Relaxed structures: In2AlAs3

One point defect at a time was put into In2AlAs3: Al vacancy; In vacancy; Al interstitial. The perfect cell has 30 atoms. Its lattice was held, and the atoms relaxed.

In2AlAs3 (I-4m2), relaxed in r2SCAN (VASP):
{"group": "I-4m2", "cell": {"a": 4.213, "c": 17.889}, "sites": [["Al", "2d", 0, 0.5, 0.75], ["As", "2a", 0, 0, 0], ["As", "4e", 0, 0, 0.3241], ["In", "4f", 0, 0.5, 0.0874]]}

A neutral Al vacancy in In2AlAs3 (I-4m2), 30-atom cell, relaxed in r2SCAN (VASP):
{"group": "I-4", "cell": {"a": 9.42, "c": 17.889}, "sites": [["Al", "8g", 0.1004, 0.8006, 0.752], ["As", "2a", 0, 0, 0], ["As", "4e", 0, 0, 0.3241], ["As", "8g", 0.0968, 0.3089, 0.1838], ["As", "8g", 0.1011, 0.3011, 0.8249], ["As", "8g", 0.1017, 0.2995, 0.4988], ["In", "4f", 0, 0.5, 0.5858], ["In", "8g", 0.0931, 0.7969, 0.091], ["In", "8g", 0.1022, 0.795, 0.4098]]}

A neutral Al vacancy in In2AlAs3 (I-4m2), 30-atom cell, relaxed in PBEsol (VASP):
{"group": "I-4", "cell": {"a": 9.413, "c": 17.818}, "sites": [["Al", "8g", 0.1042, 0.8014, 0.7524], ["As", "2a", 0, 0, 0], ["As", "4e", 0, 0, 0.3241], ["As", "8g", 0.0929, 0.3186, 0.187], ["As", "8g", 0.0997, 0.2996, 0.8251], ["As", "8g", 0.103, 0.2992, 0.4989], ["In", "4f", 0, 0.5, 0.5857], ["In", "8g", 0.0904, 0.7961, 0.0917], ["In", "8g", 0.1019, 0.7933, 0.4094]]}

A neutral In vacancy in In2AlAs3 (I-4m2), 30-atom cell, relaxed in r2SCAN (VASP):
29
Lattice="-8.4256 4.2128 0 -4.2128 -8.4256 0 -6.3192 -2.1064 8.9446" pbc="T T T"
As -8.062 -4.213 0.146
As -4.576 -4.212 0.146
In -10.372 -4.231 1.511
In -10.692 0.018 1.511
In -6.292 -8.298 1.575
In -6.346 -0.128 1.575
As -10.511 -6.361 3.114
As -6.305 -6.097 3.07
As -6.333 -2.329 3.07
As -10.532 -2.106 3.114
As -10.553 2.149 3.114
Al -12.638 -6.319 4.444
Al -8.379 -6.306 4.445
Al -12.657 -2.08 4.441
Al -8.407 -2.133 4.441
Al -4.26 -2.119 4.445
As -8.426 -8.426 5.799
As -12.653 -4.2 5.779
As -8.459 -4.226 5.825
As -12.605 0.013 5.825
As -8.411 -0.013 5.779
In -10.54 -8.324 7.419
In -14.737 -4.314 7.419
In -10.565 -4.292 7.438
In -14.745 0 7.386
In -10.499 0.08 7.438
As -18.888 -6.291 8.936
As -14.814 -2.135 8.936
As -10.532 -2.106 8.94

A neutral In vacancy in In2AlAs3 (I-4m2), 30-atom cell, relaxed in PBEsol (VASP):
29
Lattice="-8.419 4.2095 0 -4.2095 -8.419 0 -6.3142 -2.1047 8.909" pbc="T T T"
As -7.962 -4.219 0.207
As -4.666 -4.2 0.207
In -10.341 -4.232 1.497
In -10.707 0.023 1.497
In -6.282 -8.275 1.578
In -6.347 -0.144 1.578
As -6.296 -6.006 2.98
As -6.332 -2.413 2.98
As -10.492 -6.364 3.095
As -10.524 -2.105 3.091
As -10.556 2.155 3.095
Al -12.628 -6.314 4.425
Al -8.341 -6.306 4.412
Al -12.667 -2.07 4.405
Al -8.38 -2.14 4.405
Al -4.287 -2.113 4.412
As -8.419 -8.419 5.791
As -12.653 -4.19 5.759
As -8.46 -4.229 5.811
As -12.587 0.019 5.811
As -8.394 -0.019 5.759
In -10.531 -8.287 7.412
In -14.726 -4.342 7.412
In -10.571 -4.305 7.421
In -14.733 0 7.359
In -10.476 0.096 7.421
As -18.861 -6.277 8.903
As -14.815 -2.142 8.903
As -10.524 -2.105 8.908

A neutral Al interstitial in In2AlAs3 (I-4m2), 30-atom cell, spin-polarized, relaxed in r2SCAN (VASP):
31
Lattice="-8.4256 4.2128 0 -4.2128 -8.4256 0 -6.3192 -2.1064 8.9446" pbc="T T T"
As -8.422 -4.244 0.024
As -4.216 0.032 0.024
As -12.638 -4.213 0.098
In -10.491 -4.217 1.617
In -6.339 -4.239 1.616
In -10.532 0 1.584
In -6.3 0.026 1.616
In -2.147 0.004 1.617
As -10.543 -2.089 3.148
As -6.319 -2.106 3.143
As -10.521 2.089 3.148
As -10.49 -6.305 3.214
As -6.362 -6.333 3.214
Al -4.214 -2.294 4.433
Al -8.425 -1.919 4.433
Al -12.618 -6.285 4.456
Al -12.659 -2.14 4.456
Al -8.426 -6.319 4.608
As -8.434 -8.638 5.719
As -8.417 -4 5.719
As -12.638 -4.213 5.764
As -12.623 -0.101 5.805
As -8.441 0.101 5.805
Al -8.426 -6.319 7.302
In -14.722 -4.331 7.336
In -10.555 -4.094 7.336
In -10.558 -8.549 7.351
In -10.532 0 7.386
In -14.718 0.124 7.351
As -10.532 -6.316 8.875
As -14.744 -2.11 8.875

A neutral Al interstitial in In2AlAs3 (I-4m2), 30-atom cell, spin-polarized, relaxed in PBEsol (VASP):
31
Lattice="-8.419 4.2095 0 -4.2095 -8.419 0 -6.3142 -2.1047 8.909" pbc="T T T"
As -8.412 -4.234 0.019
As -4.217 0.025 0.019
As -12.628 -4.209 0.074
In -10.491 -4.206 1.583
In -6.345 -4.23 1.62
In -10.524 0 1.596
In -6.283 0.02 1.62
In -2.137 -0.004 1.583
As -10.537 -2.102 3.13
As -6.314 -2.105 3.135
As -10.51 2.102 3.13
As -10.493 -6.291 3.172
As -6.344 -6.337 3.172
Al -12.611 -6.295 4.435
Al -4.204 -2.244 4.409
Al -12.646 -2.124 4.435
Al -8.424 -1.965 4.409
Al -8.419 -6.314 4.518
As -8.422 -8.556 5.722
As -12.628 -4.209 5.732
As -8.416 -4.073 5.722
As -12.605 -0.068 5.775
As -8.443 0.068 5.775
In -10.568 -8.516 7.328
Al -8.419 -6.314 7.333
In -14.689 -4.3 7.321
In -10.568 -4.119 7.321
In -14.689 0.097 7.328
In -10.524 0 7.358
As -10.549 -6.313 8.877
As -14.708 -2.106 8.877
